Relaxed structures: Sb2S3

In Sb2S3, every Sb atom was replaced by P or As. Each began in the structure of Sb2S3, and the atoms and the lattice relaxed within its symmetry.

Sb2S3 (P21/m), relaxed in r2SCAN+D3(BJ) (VASP):
{"group": "P2_1/m", "cell": {"a": 7.865, "b": 3.821, "c": 8.341, "beta": 93.86}, "sites": [["S", "2e", 0.1508, 0.75, 0.6521], ["S", "2e", 0.1858, 0.25, 0.0243], ["S", "2e", 0.36, 0.25, 0.3817], ["Sb", "2e", 0.0427, 0.75, 0.1994], ["Sb", "2e", 0.4016, 0.25, 0.6768]]}

Sb2S3 (P21/m), relaxed in rev-vdW-DF2 (VASP):
{"group": "P2_1/m", "cell": {"a": 7.854, "b": 3.842, "c": 8.28, "beta": 93.97}, "sites": [["S", "2e", 0.142, 0.75, 0.6412], ["S", "2e", 0.1891, 0.25, 0.0181], ["S", "2e", 0.3603, 0.25, 0.3748], ["Sb", "2e", 0.0546, 0.75, 0.2025], ["Sb", "2e", 0.3925, 0.25, 0.6766]]}

Sb2S3 (P21/m), relaxed in r2SCAN+D4 (VASP):
{"group": "P2_1/m", "cell": {"a": 7.913, "b": 3.828, "c": 8.361, "beta": 93.56}, "sites": [["S", "2e", 0.1509, 0.75, 0.652], ["S", "2e", 0.1843, 0.25, 0.024], ["S", "2e", 0.3614, 0.25, 0.381], ["Sb", "2e", 0.0416, 0.75, 0.1989], ["Sb", "2e", 0.4003, 0.25, 0.6752]]}

Sb2S3 (P21/m), relaxed in LDA (SIESTA):
{"group": "P2_1/m", "cell": {"a": 7.779, "b": 3.816, "c": 8.053, "beta": 93.82}, "sites": [["S", "2e", 0.1301, 0.75, 0.6259], ["S", "2e", 0.1898, 0.25, 0.0095], ["S", "2e", 0.3647, 0.25, 0.3623], ["Sb", "2e", 0.0722, 0.75, 0.2082], ["Sb", "2e", 0.3777, 0.25, 0.6751]]}

P2S3 (P21/m), unstable to distortion according to a learned potential, relaxed in r2SCAN+D3(BJ) (VASP):
{"group": "P2_1/m", "cell": {"a": 7.34, "b": 3.46, "c": 7.894, "beta": 90.4}, "sites": [["P", "2e", 0.0135, 0.25, 0.8229], ["P", "2e", 0.3895, 0.75, 0.3531], ["S", "2e", 0.1423, 0.25, 0.3431], ["S", "2e", 0.1819, 0.75, 0.9811], ["S", "2e", 0.3691, 0.75, 0.6182]]}

P2S3 (P21/m), unstable to distortion according to a learned potential, relaxed in rev-vdW-DF2 (VASP):
{"group": "P2_1/m", "cell": {"a": 7.353, "b": 3.482, "c": 7.822, "beta": 90.48}, "sites": [["P", "2e", 0.0216, 0.25, 0.8196], ["P", "2e", 0.385, 0.75, 0.352], ["S", "2e", 0.1368, 0.25, 0.3524], ["S", "2e", 0.1838, 0.75, 0.9859], ["S", "2e", 0.3714, 0.75, 0.6244]]}

P2S3 (P21/m), unstable to distortion according to a learned potential, relaxed in r2SCAN+D4 (VASP):
{"group": "P2_1/m", "cell": {"a": 7.393, "b": 3.465, "c": 7.91, "beta": 90.78}, "sites": [["P", "2e", 0.0124, 0.25, 0.8232], ["P", "2e", 0.3883, 0.75, 0.3544], ["S", "2e", 0.1428, 0.25, 0.3433], ["S", "2e", 0.1805, 0.75, 0.9815], ["S", "2e", 0.3708, 0.75, 0.6188]]}

P2S3 (P21/m), unstable to distortion according to a learned potential, relaxed in LDA (SIESTA):
{"group": "P2_1/m", "cell": {"a": 7.245, "b": 3.447, "c": 7.541, "beta": 90.22}, "sites": [["P", "2e", 0.0353, 0.25, 0.8134], ["P", "2e", 0.3746, 0.75, 0.3531], ["S", "2e", 0.1299, 0.25, 0.3626], ["S", "2e", 0.1834, 0.75, 0.9894], ["S", "2e", 0.3768, 0.75, 0.6373]]}

As2S3 (P21/m), unstable to distortion according to a learned potential, relaxed in r2SCAN+D3(BJ) (VASP):
{"group": "P2_1/m", "cell": {"a": 7.626, "b": 3.606, "c": 8.015, "beta": 90.06}, "sites": [["As", "2e", 0.0289, 0.25, 0.8146], ["As", "2e", 0.3818, 0.75, 0.35], ["S", "2e", 0.1376, 0.25, 0.3568], ["S", "2e", 0.1829, 0.75, 0.986], ["S", "2e", 0.3742, 0.75, 0.6304]]}

As2S3 (P21/m), unstable to distortion according to a learned potential, relaxed in rev-vdW-DF2 (VASP):
{"group": "P2_1/m", "cell": {"a": 7.649, "b": 3.635, "c": 7.924, "beta": 90.87}, "sites": [["As", "2e", 0.0386, 0.25, 0.8114], ["As", "2e", 0.3738, 0.75, 0.352], ["S", "2e", 0.1299, 0.25, 0.3684], ["S", "2e", 0.1851, 0.75, 0.9943], ["S", "2e", 0.3798, 0.75, 0.6418]]}

As2S3 (P21/m), unstable to distortion according to a learned potential, relaxed in r2SCAN+D4 (VASP):
{"group": "P2_1/m", "cell": {"a": 7.674, "b": 3.611, "c": 8.028, "beta": 90.36}, "sites": [["As", "2e", 0.0278, 0.25, 0.8149], ["As", "2e", 0.3811, 0.75, 0.351], ["S", "2e", 0.1381, 0.25, 0.3569], ["S", "2e", 0.1817, 0.75, 0.9862], ["S", "2e", 0.3758, 0.75, 0.6309]]}

As2S3 (P21/m), unstable to distortion according to a learned potential, relaxed in LDA (SIESTA):
{"group": "P2_1/m", "cell": {"a": 7.495, "b": 3.615, "c": 7.708, "beta": 90.02}, "sites": [["As", "2e", 0.0523, 0.75, 0.1942], ["As", "2e", 0.3687, 0.25, 0.6506], ["S", "2e", 0.1239, 0.75, 0.6231], ["S", "2e", 0.1874, 0.25, 0.0031], ["S", "2e", 0.3787, 0.25, 0.3505]]}

As2S3 (P21/m), held on the lattice of Sb2S3, relaxed in r2SCAN+D3(BJ) (VASP):
{"group": "P2_1/m", "cell": {"a": 7.866, "b": 3.821, "c": 8.34, "beta": 93.85}, "sites": [["As", "2e", 0.0036, 0.25, 0.8206], ["As", "2e", 0.413, 0.25, 0.6556], ["S", "2e", 0.17, 0.25, 0.0519], ["S", "2e", 0.1775, 0.75, 0.6799], ["S", "2e", 0.3625, 0.25, 0.3882]]}

As2S3 (P21/m), held on the lattice of Sb2S3, relaxed in rev-vdW-DF2 (VASP):
{"group": "P2_1/m", "cell": {"a": 7.854, "b": 3.842, "c": 8.28, "beta": 93.97}, "sites": [["As", "2e", 0.0088, 0.75, 0.184], ["As", "2e", 0.4038, 0.25, 0.6549], ["S", "2e", 0.1644, 0.75, 0.6655], ["S", "2e", 0.1742, 0.25, 0.0452], ["S", "2e", 0.3655, 0.25, 0.3798]]}

As2S3 (P21/m), held on the lattice of Sb2S3, relaxed in r2SCAN+D4 (VASP):
{"group": "P2_1/m", "cell": {"a": 7.911, "b": 3.827, "c": 8.365, "beta": 93.61}, "sites": [["As", "2e", 0.0061, 0.25, 0.8215], ["As", "2e", 0.4137, 0.25, 0.6552], ["S", "2e", 0.1686, 0.25, 0.0532], ["S", "2e", 0.1798, 0.75, 0.6818], ["S", "2e", 0.3631, 0.25, 0.3888]]}

As2S3 (P21/m), held on the lattice of Sb2S3, relaxed in LDA (SIESTA):
{"group": "P2_1/m", "cell": {"a": 7.781, "b": 3.817, "c": 8.052, "beta": 93.8}, "sites": [["As", "2e", 0.0234, 0.75, 0.1911], ["As", "2e", 0.3893, 0.25, 0.6527], ["S", "2e", 0.1502, 0.75, 0.6481], ["S", "2e", 0.1751, 0.25, 0.0385], ["S", "2e", 0.3722, 0.25, 0.3673]]}
